Relaxed structures: Co6MoSi6

In Co6MoSi6, every Co atom was replaced by Ni, Ru or Pd. Each began in the structure of Co6MoSi6, and the atoms and the lattice relaxed within its symmetry.

Ru6MoSi6 (P6/mmm), held on the lattice of Co6MoSi6, relaxed in PBE (VASP):
{"group": "P6/mmm", "cell": {"a": 4.83, "c": 7.483}, "sites": [["Mo", "1a", 0, 0, 0], ["Ru", "6i", 0, 0.5, 0.2481], ["Si", "2c", "1/3", "2/3", 0], ["Si", "2d", "1/3", "2/3", 0.5], ["Si", "2e", 0, 0, 0.345]]}
